Relaxed structures: AgAlS2

The amount of Sn in AgAlS2 was varied, by putting it in place of one S atom in cells of 40, 16 and 8 atoms. In each cell the atoms and the lattice relaxed.

AgAlS2 (I-42d), relaxed in PBEsol+D3(BJ) (GPAW):
{"group": "I-42d", "cell": {"a": 5.584, "c": 10.345}, "sites": [["Ag", "4a", 0, 0, 0], ["Al", "4b", 0, 0, 0.5], ["S", "8d", 0.2143, 0.25, 0.625]]}

AgAlS2 (I-42d), relaxed in HISS (our DFT code):
{"group": "I-42d", "cell": {"a": 5.733, "c": 10.328}, "sites": [["Ag", "4a", 0, 0, 0], ["Al", "4b", 0, 0, 0.5], ["S", "8d", 0.2019, 0.25, 0.625]]}

AgAlS2 (I-42d), relaxed in AM05 (SIESTA):
{"group": "I-42d", "cell": {"a": 5.69, "c": 10.469}, "sites": [["Ag", "4a", 0, 0, 0], ["Al", "4b", 0, 0, 0.5], ["S", "8d", 0.2119, 0.25, 0.625]]}

Sn substituting for S in AgAlS2 (I-42d), 5% Sn, relaxed in PBEsol (our DFT code):
40
Lattice="2.7419 8.5179 5.2421 -2.936 -8.4708 5.2709 8.3769 -2.7942 5.084" pbc="T T T"
Ag 0.023 -2.808 2.501
Al 2.787 -0.032 2.588
S 1.276 -4.508 3.913
S 4.061 -1.315 3.928
S 1.366 1.191 3.852
Ag 8.214 -2.756 5.066
Ag 2.874 2.72 5.138
Al -0.128 -5.676 5.247
Al -0.005 -0.009 5.203
Al 5.426 -0.004 5.223
Ag 2.606 -2.894 5.266
S 4.481 -4.206 6.336
S 1.275 4.187 6.411
S 4.342 7.159 6.426
S -1.383 -4.218 6.506
S 6.702 -1.402 6.509
S 1.133 -7.04 6.617
S 1.114 -1.415 6.593
S 4.225 1.328 6.662
S 6.638 4.343 6.668
Ag 2.579 -5.174 7.513
Ag 8.321 0.109 7.709
Al -0.204 -2.779 7.832
Al 5.556 -2.843 7.804
Al 5.441 2.81 7.85
Ag 2.654 -0.028 8.052
S 9.688 4.077 8.943
S 7.011 -4.072 9.015
Sn 4.04 -6.923 9.059
S 6.884 1.611 9.114
S 1.182 -3.978 9.164
S 4.119 -1.721 9.172
S 1.211 1.617 9.227
Al 8.385 2.816 10.302
Ag 5.396 0.051 10.447
Al 2.611 -2.798 10.475
Ag 5.461 -5.227 10.587
S 7.149 -1.411 11.57
Al 8.33 0.077 12.836
Ag 5.47 -2.557 13.004

Sn substituting for S in AgAlS2 (I-42d), 5% Sn, relaxed in HISS (our DFT code):
40
Lattice="2.7047 8.7496 5.1218 -2.9701 -8.7484 5.2654 8.4279 -2.931 4.9801" pbc="T T T"
Ag 0.063 -2.902 2.542
Al 2.803 -0.008 2.523
S 4.111 -1.275 3.831
S 1.335 1.115 3.802
S 1.291 -4.741 3.908
Ag 8.255 -2.823 4.932
Ag 2.812 2.859 4.987
Ag 2.6 -2.911 5.093
Al -0.066 -0.057 5.129
Al -0.107 -5.875 5.258
Al 5.417 -0.111 5.27
S 4.467 -4.362 6.221
S -1.421 -4.363 6.349
S 4.347 7.368 6.286
S 0.997 -1.498 6.494
S 6.666 -1.521 6.488
S 4.245 1.382 6.503
S 6.538 4.466 6.543
S 1.102 -7.238 6.649
Ag 8.425 0.079 7.579
Al 5.523 -3.018 7.681
Al -0.291 -2.911 7.693
Al 5.425 2.874 7.708
Ag 2.892 -5.471 7.905
Ag 2.71 -0.13 7.894
S 9.707 4.052 8.752
S 6.977 -4.234 8.873
S 6.882 1.671 8.923
Sn 4.103 -7.618 8.985
S 1.128 -4.057 9.02
S 4.103 -1.906 9.078
S 1.267 1.62 9.073
Ag 5.065 -5.363 10.086
Al 8.346 2.878 10.127
Ag 5.359 0.057 10.278
Al 2.525 -2.907 10.362
S 7.199 -1.528 11.345
S 9.588 1.4 11.294
Al 8.465 -0.111 12.559
Ag 5.498 -2.732 12.866

Sn substituting for S in AgAlS2 (I-42d), 5% Sn, relaxed in AM05 (SIESTA):
40
Lattice="2.7657 8.6052 5.2466 -2.9724 -8.5628 5.2896 8.4609 -2.8263 5.0882" pbc="T T T"
Ag 0.053 -2.85 2.48
Al 2.813 -0.034 2.589
S 1.29 -4.567 3.931
S 4.108 -1.319 3.93
S 1.372 1.188 3.855
Ag 8.274 -2.783 5.053
Ag 2.896 2.73 5.148
Al -0.011 -0.018 5.218
Al 5.489 0 5.231
Al -0.135 -5.741 5.264
Ag 2.62 -2.906 5.269
S 4.527 -4.252 6.334
S 1.276 4.223 6.421
S 4.388 7.243 6.408
S -1.4 -4.263 6.515
S 6.762 -1.419 6.526
S 1.131 -7.118 6.637
S 1.12 -1.424 6.624
S 4.26 1.323 6.683
S 6.682 4.385 6.692
Ag 2.59 -5.206 7.516
Ag 8.414 0.111 7.718
Al 5.618 -2.893 7.815
Al -0.212 -2.814 7.846
Al 5.485 2.824 7.865
Ag 2.691 -0.04 8.122
S 9.771 4.101 8.937
S 7.094 -4.132 9.019
Sn 4.077 -6.987 9.091
S 6.946 1.619 9.128
S 1.173 -4.03 9.188
S 4.163 -1.781 9.198
S 1.209 1.637 9.246
Al 8.462 2.834 10.313
Al 2.622 -2.845 10.497
Ag 5.426 0.044 10.453
Ag 5.513 -5.234 10.623
S 7.221 -1.422 11.579
Al 8.396 0.083 12.862
Ag 5.525 -2.579 13.02

Sn substituting for S in AgAlS2 (I-42d), 12.5% Sn, relaxed in PBEsol (our DFT code):
16
Lattice="-2.3533 -2.8877 -5.0058 3.0208 2.9932 -5.4263 5.579 -6.0856 -0.3053" pbc="T T T"
Al 3.5 -2.985 -10.209
S 2.109 -1.382 -9.338
S 4.632 -4.696 -9.247
Al 3.222 0.036 -7.99
Ag 0.911 -2.768 -7.656
S 4.691 -1.233 -6.822
S -0.94 -1.454 -6.556
S 1.726 1.091 -6.611
Sn 2.171 -4.726 -6.283
Ag 2.743 -2.194 -5.612
Al 0.292 -0.088 -5.262
S 4.427 -4.737 -4.497
S 1.405 -1.333 -3.694
Al 5.673 -3.291 -3.134
Ag 3.131 -5.946 -2.611
Ag 5.366 -5.943 -0.505

Sn substituting for S in AgAlS2 (I-42d), 12.5% Sn, relaxed in r2SCAN (our DFT code):
16
Lattice="-2.4026 -2.9098 -5.0177 3.0725 3.0252 -5.439 5.6899 -6.1466 -0.295" pbc="T T T"
Al 3.546 -3.008 -10.25
S 4.674 -4.71 -9.267
S 2.19 -1.403 -9.336
Al 3.271 0.053 -8.005
Ag 0.901 -2.81 -7.651
S 4.733 -7.551 -6.866
S 4.744 -1.202 -6.83
S 1.765 1.074 -6.611
Sn 2.176 -4.806 -6.333
Ag 2.789 -2.285 -5.623
Al 0.292 -0.065 -5.27
S 4.57 -4.751 -4.506
S 1.371 -1.348 -3.713
Al 5.809 -3.318 -3.147
Ag 3.214 -6.001 -2.584
Ag 5.501 -6.003 -0.479

Sn substituting for S in AgAlS2 (I-42d), 12.5% Sn, relaxed in HISS (our DFT code):
16
Lattice="-2.4117 -2.9114 -5.0129 3.065 3.0264 -5.4245 5.7003 -6.1572 -0.2853" pbc="T T T"
Al 3.548 -3.017 -10.247
S 4.646 -4.738 -9.284
S 2.216 -1.433 -9.286
Ag 6.199 -3.002 -8.014
Al 3.259 0.068 -7.986
Ag 0.863 -2.814 -7.622
S 4.735 -7.534 -6.85
S 4.722 -1.172 -6.81
S 1.748 1.084 -6.606
Sn 2.199 -4.815 -6.317
Ag 2.799 -2.289 -5.585
Al 0.279 -0.048 -5.268
S 4.576 -4.759 -4.487
S 1.345 -1.338 -3.717
Al 5.817 -3.326 -3.138
Ag 5.595 -6.063 -0.426

Sn substituting for S in AgAlS2 (I-42d), 12.5% Sn, relaxed in HSE06 (our DFT code):
16
Lattice="-2.4113 -2.9135 -5.0303 3.0712 3.0329 -5.449 5.7156 -6.1743 -0.2867" pbc="T T T"
Al 3.569 -3.017 -10.278
S 4.667 -4.752 -9.316
S 2.213 -1.429 -9.331
Ag 6.218 -3.009 -8.059
Al 3.268 0.063 -8.017
Ag 0.884 -2.825 -7.659
S 4.753 -7.571 -6.879
S 4.748 -1.178 -6.842
S 1.752 1.091 -6.634
Sn 2.228 -4.811 -6.318
Ag 2.796 -2.261 -5.625
Al 0.284 -0.057 -5.29
S 4.584 -4.783 -4.503
S 1.358 -1.342 -3.727
Al 5.826 -3.338 -3.14
Ag 5.587 -6.066 -0.44

Sn substituting for S in AgAlS2 (I-42d), 12.5% Sn, relaxed in AM05 (SIESTA):
16
Lattice="-2.3769 -2.8981 -5.0286 3.056 3.017 -5.4608 5.6537 -6.1328 -0.3011" pbc="T T T"
Al 3.565 -2.995 -10.275
S 2.15 -1.396 -9.402
S 4.683 -4.731 -9.303
Al 3.263 0.025 -8.033
Ag 0.929 -2.752 -7.693
S 4.761 -1.237 -6.87
S -0.952 -1.453 -6.591
S 1.748 1.078 -6.643
Sn 2.218 -4.733 -6.297
Ag 2.77 -2.152 -5.644
Al 0.294 -0.093 -5.278
S 4.496 -4.77 -4.514
S 1.406 -1.337 -3.695
Al 5.74 -3.308 -3.132
Ag 3.177 -6.012 -2.635
Ag 5.439 -5.994 -0.509

Sn substituting for S in AgAlS2 (I-42d), 25% Sn, relaxed in PBEsol (our DFT code):
8
Lattice="0 6.2546 0 -5.4732 0 0.7656 2.014 3.1273 4.7018" pbc="T T T"
Al -2.642 2.941 0.591
S -4.23 4.45 1.421
S -1.605 1.323 1.887
Ag -0.124 3.685 2.595
Al -3.193 6.068 2.717
Sn 0.826 7.561 3.622
S -1.91 4.688 4.005
Ag 1.777 3.685 4.649

Sn substituting for S in AgAlS2 (I-42d), 25% Sn, relaxed in PBEsol+D3(BJ) (GPAW):
8
Lattice="0 6.1979 0 -5.496 0 0.7805 1.9801 3.099 4.4911" pbc="T T T"
Al -2.62 2.893 0.593
S -4.238 4.397 1.301
S -1.642 1.298 1.92
Ag -0.143 3.7 2.429
Al -3.259 5.992 2.628
Sn 0.798 7.518 3.466
S -1.95 4.592 3.856
Ag 1.739 3.7 4.502

Sn substituting for S in AgAlS2 (I-42d), 25% Sn, relaxed in r2SCAN (our DFT code):
8
Lattice="0 6.2296 0 -5.58 0 0.7376 2.0967 3.1148 4.8404" pbc="T T T"
Al -2.744 2.937 0.567
S -4.248 4.479 1.456
S -1.679 1.364 1.887
Ag -0.064 3.626 2.694
Al -3.183 6.052 2.776
Sn 0.875 7.473 3.722
S -1.915 4.705 4.091
Ag 1.814 3.626 4.751

Sn substituting for S in AgAlS2 (I-42d), 25% Sn, relaxed in HISS (our DFT code):
8
Lattice="0 6.2335 0 -5.5754 0 0.7213 2.1098 3.1167 4.8452" pbc="T T T"
Al -2.754 2.946 0.562
S -4.228 4.49 1.461
S -1.687 1.373 1.863
Ag -0.077 3.608 2.695
Al -3.16 6.062 2.763
Sn 0.885 7.461 3.724
S -1.902 4.735 4.085
Ag 1.848 3.608 4.753

Sn substituting for S in AgAlS2 (I-42d), 25% Sn, relaxed in HSE06 (our DFT code):
8
Lattice="0 6.2558 0 -5.583 0 0.7447 2.0904 3.1279 4.8302" pbc="T T T"
Al -2.743 2.947 0.571
S -4.247 4.492 1.457
S -1.687 1.364 1.889
Ag -0.084 3.646 2.676
Al -3.191 6.075 2.775
Sn 0.87 7.507 3.716
S -1.922 4.73 4.088
Ag 1.824 3.646 4.755

Sn substituting for S in AgAlS2 (I-42d), 25% Sn, relaxed in AM05 (SIESTA):
8
Lattice="0 6.268 0 -5.5324 0 0.788 2.0186 3.134 4.716" pbc="T T T"
Al -2.656 2.928 0.592
S -4.26 4.451 1.407
S -1.646 1.317 1.936
Ag -0.112 3.734 2.582
Al -3.251 6.062 2.751
Sn 0.822 7.576 3.635
S -1.944 4.672 4.03
Ag 1.757 3.734 4.689
